Relaxed structures: Bi2O2Se

Biaxial strain was applied to Bi2O2Se in the (110) plane. Positive strain is tensile. The atoms and the rest of the lattice relaxed, so that the only stress is the imposed one.

Bi2O2Se (I4/mmm), relaxed in WC (GPAW):
{"group": "I4/mmm", "cell": {"a": 3.873, "c": 12.147}, "sites": [["Bi", "4e", 0, 0, 0.3543], ["O", "4d", 0, 0.5, 0.25], ["Se", "2a", 0, 0, 0]]}

Bi2O2Se (I4/mmm), relaxed in SCAN+rVV10 (VASP):
{"group": "I4/mmm", "cell": {"a": 3.881, "c": 12.218}, "sites": [["Bi", "4e", 0, 0, 0.3536], ["O", "4d", 0, 0.5, 0.25], ["Se", "2a", 0, 0, 0]]}

Bi2O2Se (I4/mmm), relaxed in B1WC (VASP):
{"group": "I4/mmm", "cell": {"a": 3.852, "c": 12.107}, "sites": [["Bi", "4e", 0, 0, 0.3537], ["O", "4d", 0, 0.5, 0.25], ["Se", "2a", 0, 0, 0]]}

Bi2O2Se (I4/mmm), relaxed in PBEsol+D3 (SIESTA):
{"group": "I4/mmm", "cell": {"a": 3.897, "c": 12.147}, "sites": [["Bi", "4e", 0, 0, 0.3555], ["O", "4d", 0, 0.5, 0.25], ["Se", "2a", 0, 0, 0]]}

Bi2O2Se (I4/mmm), -3% biaxial strain in the (110) plane, relaxed in PBEsol (VASP):
{"group": "Fmmm", "cell": {"a": 5.315, "b": 5.58, "c": 11.785}, "sites": [["Bi", "8i", 0, 0, 0.3563], ["O", "8f", 0.25, 0.25, 0.25], ["Se", "4a", 0, 0, 0]]}

Bi2O2Se (I4/mmm), -3% biaxial strain in the (110) plane, relaxed in WC (GPAW):
{"group": "Fmmm", "cell": {"a": 5.313, "b": 5.578, "c": 11.783}, "sites": [["Bi", "8i", 0, 0, 0.3562], ["O", "8f", 0.25, 0.25, 0.25], ["Se", "4a", 0, 0, 0]]}

Bi2O2Se (I4/mmm), -3% biaxial strain in the (110) plane, relaxed in r2SCAN (VASP):
{"group": "Fmmm", "cell": {"a": 5.346, "b": 5.61, "c": 11.918}, "sites": [["Bi", "8i", 0, 0, 0.3547], ["O", "8f", 0.25, 0.25, 0.25], ["Se", "4a", 0, 0, 0]]}

Bi2O2Se (I4/mmm), -3% biaxial strain in the (110) plane, relaxed in SCAN+rVV10 (VASP):
{"group": "Fmmm", "cell": {"a": 5.324, "b": 5.588, "c": 11.849}, "sites": [["Bi", "8i", 0, 0, 0.3557], ["O", "8f", 0.25, 0.25, 0.25], ["Se", "4a", 0, 0, 0]]}

Bi2O2Se (I4/mmm), -3% biaxial strain in the (110) plane, relaxed in B1WC (VASP):
{"group": "Fmmm", "cell": {"a": 5.284, "b": 5.545, "c": 11.742}, "sites": [["Bi", "8i", 0, 0, 0.3558], ["O", "8f", 0.25, 0.25, 0.25], ["Se", "4a", 0, 0, 0]]}

Bi2O2Se (I4/mmm), -3% biaxial strain in the (110) plane, relaxed in HSE06 (VASP):
{"group": "Fmmm", "cell": {"a": 5.318, "b": 5.575, "c": 11.875}, "sites": [["Bi", "8i", 0, 0, 0.3546], ["O", "8f", 0.25, 0.25, 0.25], ["Se", "4a", 0, 0, 0]]}

Bi2O2Se (I4/mmm), -3% biaxial strain in the (110) plane, relaxed in PBEsol+D3 (SIESTA):
{"group": "Fmmm", "cell": {"a": 5.345, "b": 5.613, "c": 11.782}, "sites": [["Bi", "8i", 0, 0, 0.3574], ["O", "8f", 0.25, 0.25, 0.25], ["Se", "4a", 0, 0, 0]]}

Bi2O2Se (I4/mmm), -1.5% biaxial strain in the (110) plane, relaxed in PBEsol (VASP):
{"group": "Fmmm", "cell": {"a": 5.397, "b": 5.528, "c": 11.967}, "sites": [["Bi", "8i", 0, 0, 0.3554], ["O", "8f", 0.25, 0.25, 0.25], ["Se", "4a", 0, 0, 0]]}

Bi2O2Se (I4/mmm), -1.5% biaxial strain in the (110) plane, relaxed in WC (GPAW):
{"group": "Fmmm", "cell": {"a": 5.395, "b": 5.526, "c": 11.965}, "sites": [["Bi", "8i", 0, 0, 0.3553], ["O", "8f", 0.25, 0.25, 0.25], ["Se", "4a", 0, 0, 0]]}

Bi2O2Se (I4/mmm), -1.5% biaxial strain in the (110) plane, relaxed in r2SCAN (VASP):
{"group": "Fmmm", "cell": {"a": 5.428, "b": 5.558, "c": 12.103}, "sites": [["Bi", "8i", 0, 0, 0.3538], ["O", "8f", 0.25, 0.25, 0.25], ["Se", "4a", 0, 0, 0]]}

Bi2O2Se (I4/mmm), -1.5% biaxial strain in the (110) plane, relaxed in SCAN+rVV10 (VASP):
{"group": "Fmmm", "cell": {"a": 5.407, "b": 5.537, "c": 12.032}, "sites": [["Bi", "8i", 0, 0, 0.3547], ["O", "8f", 0.25, 0.25, 0.25], ["Se", "4a", 0, 0, 0]]}

Bi2O2Se (I4/mmm), -1.5% biaxial strain in the (110) plane, relaxed in B1WC (VASP):
{"group": "Fmmm", "cell": {"a": 5.366, "b": 5.495, "c": 11.924}, "sites": [["Bi", "8i", 0, 0, 0.3548], ["O", "8f", 0.25, 0.25, 0.25], ["Se", "4a", 0, 0, 0]]}

Bi2O2Se (I4/mmm), -1.5% biaxial strain in the (110) plane, relaxed in HSE06 (VASP):
{"group": "Fmmm", "cell": {"a": 5.4, "b": 5.527, "c": 12.059}, "sites": [["Bi", "8i", 0, 0, 0.3536], ["O", "8f", 0.25, 0.25, 0.25], ["Se", "4a", 0, 0, 0]]}

Bi2O2Se (I4/mmm), -1.5% biaxial strain in the (110) plane, relaxed in PBEsol+D3 (SIESTA):
{"group": "Fmmm", "cell": {"a": 5.428, "b": 5.561, "c": 11.964}, "sites": [["Bi", "8i", 0, 0, 0.3565], ["O", "8f", 0.25, 0.25, 0.25], ["Se", "4a", 0, 0, 0]]}

Bi2O2Se (I4/mmm), +1.5% biaxial strain in the (110) plane, relaxed in PBEsol (VASP):
{"group": "Fmmm", "cell": {"a": 5.433, "b": 5.561, "c": 12.331}, "sites": [["Bi", "8i", 0, 0, 0.3532], ["O", "8f", 0.25, 0.25, 0.25], ["Se", "4a", 0, 0, 0]]}

Bi2O2Se (I4/mmm), +1.5% biaxial strain in the (110) plane, relaxed in WC (GPAW):
{"group": "Fmmm", "cell": {"a": 5.431, "b": 5.559, "c": 12.33}, "sites": [["Bi", "8i", 0, 0, 0.3531], ["O", "8f", 0.25, 0.25, 0.25], ["Se", "4a", 0, 0, 0]]}

Bi2O2Se (I4/mmm), +1.5% biaxial strain in the (110) plane, relaxed in r2SCAN (VASP):
{"group": "Fmmm", "cell": {"a": 5.465, "b": 5.594, "c": 12.471}, "sites": [["Bi", "8i", 0, 0, 0.3516], ["O", "8f", 0.25, 0.25, 0.25], ["Se", "4a", 0, 0, 0]]}

Bi2O2Se (I4/mmm), +1.5% biaxial strain in the (110) plane, relaxed in SCAN+rVV10 (VASP):
{"group": "Fmmm", "cell": {"a": 5.442, "b": 5.571, "c": 12.398}, "sites": [["Bi", "8i", 0, 0, 0.3525], ["O", "8f", 0.25, 0.25, 0.25], ["Se", "4a", 0, 0, 0]]}

Bi2O2Se (I4/mmm), +1.5% biaxial strain in the (110) plane, relaxed in B1WC (VASP):
{"group": "Fmmm", "cell": {"a": 5.403, "b": 5.529, "c": 12.287}, "sites": [["Bi", "8i", 0, 0, 0.3526], ["O", "8f", 0.25, 0.25, 0.25], ["Se", "4a", 0, 0, 0]]}

Bi2O2Se (I4/mmm), +1.5% biaxial strain in the (110) plane, relaxed in HSE06 (VASP):
{"group": "Fmmm", "cell": {"a": 5.439, "b": 5.565, "c": 12.426}, "sites": [["Bi", "8i", 0, 0, 0.3514], ["O", "8f", 0.25, 0.25, 0.25], ["Se", "4a", 0, 0, 0]]}

Bi2O2Se (I4/mmm), +1.5% biaxial strain in the (110) plane, relaxed in PBEsol+D3 (SIESTA):
{"group": "Fmmm", "cell": {"a": 5.464, "b": 5.593, "c": 12.328}, "sites": [["Bi", "8i", 0, 0, 0.3544], ["O", "8f", 0.25, 0.25, 0.25], ["Se", "4a", 0, 0, 0]]}

Bi2O2Se (I4/mmm), +3% biaxial strain in the (110) plane, relaxed in PBEsol (VASP):
{"group": "Fmmm", "cell": {"a": 5.389, "b": 5.643, "c": 12.514}, "sites": [["Bi", "8i", 0, 0, 0.352], ["O", "8f", 0.25, 0.25, 0.25], ["Se", "4a", 0, 0, 0]]}

Bi2O2Se (I4/mmm), +3% biaxial strain in the (110) plane, relaxed in WC (GPAW):
{"group": "Fmmm", "cell": {"a": 5.387, "b": 5.642, "c": 12.512}, "sites": [["Bi", "8i", 0, 0, 0.352], ["O", "8f", 0.25, 0.25, 0.25], ["Se", "4a", 0, 0, 0]]}

Bi2O2Se (I4/mmm), +3% biaxial strain in the (110) plane, relaxed in r2SCAN (VASP):
{"group": "Fmmm", "cell": {"a": 5.421, "b": 5.676, "c": 12.656}, "sites": [["Bi", "8i", 0, 0, 0.3504], ["O", "8f", 0.25, 0.25, 0.25], ["Se", "4a", 0, 0, 0]]}

Bi2O2Se (I4/mmm), +3% biaxial strain in the (110) plane, relaxed in SCAN+rVV10 (VASP):
{"group": "Fmmm", "cell": {"a": 5.397, "b": 5.654, "c": 12.582}, "sites": [["Bi", "8i", 0, 0, 0.3513], ["O", "8f", 0.25, 0.25, 0.25], ["Se", "4a", 0, 0, 0]]}

Bi2O2Se (I4/mmm), +3% biaxial strain in the (110) plane, relaxed in B1WC (VASP):
{"group": "Fmmm", "cell": {"a": 5.359, "b": 5.611, "c": 12.469}, "sites": [["Bi", "8i", 0, 0, 0.3514], ["O", "8f", 0.25, 0.25, 0.25], ["Se", "4a", 0, 0, 0]]}

Bi2O2Se (I4/mmm), +3% biaxial strain in the (110) plane, relaxed in HSE06 (VASP):
{"group": "Fmmm", "cell": {"a": 5.397, "b": 5.647, "c": 12.61}, "sites": [["Bi", "8i", 0, 0, 0.3502], ["O", "8f", 0.25, 0.25, 0.25], ["Se", "4a", 0, 0, 0]]}

Bi2O2Se (I4/mmm), +3% biaxial strain in the (110) plane, relaxed in PBEsol+D3 (SIESTA):
{"group": "Fmmm", "cell": {"a": 5.419, "b": 5.676, "c": 12.51}, "sites": [["Bi", "8i", 0, 0, 0.3533], ["O", "8f", 0.25, 0.25, 0.25], ["Se", "4a", 0, 0, 0]]}

Bi2O2Se (I4/mmm), +3% biaxial strain in the (110) plane, other dimensions held, relaxed in PBEsol (VASP):
{"group": "Fmmm", "cell": {"a": 5.479, "b": 5.643, "c": 12.514}, "sites": [["Bi", "8i", 0, 0, 0.3513], ["O", "8f", 0.25, 0.25, 0.25], ["Se", "4a", 0, 0, 0]]}

Bi2O2Se (I4/mmm), +3% biaxial strain in the (110) plane, other dimensions held, relaxed in WC (GPAW):
{"group": "Fmmm", "cell": {"a": 5.477, "b": 5.642, "c": 12.512}, "sites": [["Bi", "8i", 0, 0, 0.3512], ["O", "8f", 0.25, 0.25, 0.25], ["Se", "4a", 0, 0, 0]]}

Bi2O2Se (I4/mmm), +3% biaxial strain in the (110) plane, other dimensions held, relaxed in r2SCAN (VASP):
{"group": "Fmmm", "cell": {"a": 5.511, "b": 5.676, "c": 12.656}, "sites": [["Bi", "8i", 0, 0, 0.3497], ["O", "8f", 0.25, 0.25, 0.25], ["Se", "4a", 0, 0, 0]]}

Bi2O2Se (I4/mmm), +3% biaxial strain in the (110) plane, other dimensions held, relaxed in SCAN+rVV10 (VASP):
{"group": "Fmmm", "cell": {"a": 5.489, "b": 5.654, "c": 12.582}, "sites": [["Bi", "8i", 0, 0, 0.3506], ["O", "8f", 0.25, 0.25, 0.25], ["Se", "4a", 0, 0, 0]]}

Bi2O2Se (I4/mmm), +3% biaxial strain in the (110) plane, other dimensions held, relaxed in B1WC (VASP):
{"group": "Fmmm", "cell": {"a": 5.448, "b": 5.611, "c": 12.469}, "sites": [["Bi", "8i", 0, 0, 0.3507], ["O", "8f", 0.25, 0.25, 0.25], ["Se", "4a", 0, 0, 0]]}

Bi2O2Se (I4/mmm), +3% biaxial strain in the (110) plane, other dimensions held, relaxed in HSE06 (VASP):
{"group": "Fmmm", "cell": {"a": 5.483, "b": 5.647, "c": 12.61}, "sites": [["Bi", "8i", 0, 0, 0.3495], ["O", "8f", 0.25, 0.25, 0.25], ["Se", "4a", 0, 0, 0]]}

Bi2O2Se (I4/mmm), +3% biaxial strain in the (110) plane, other dimensions held, relaxed in PBEsol+D3 (SIESTA):
{"group": "Fmmm", "cell": {"a": 5.511, "b": 5.676, "c": 12.51}, "sites": [["Bi", "8i", 0, 0, 0.3526], ["O", "8f", 0.25, 0.25, 0.25], ["Se", "4a", 0, 0, 0]]}
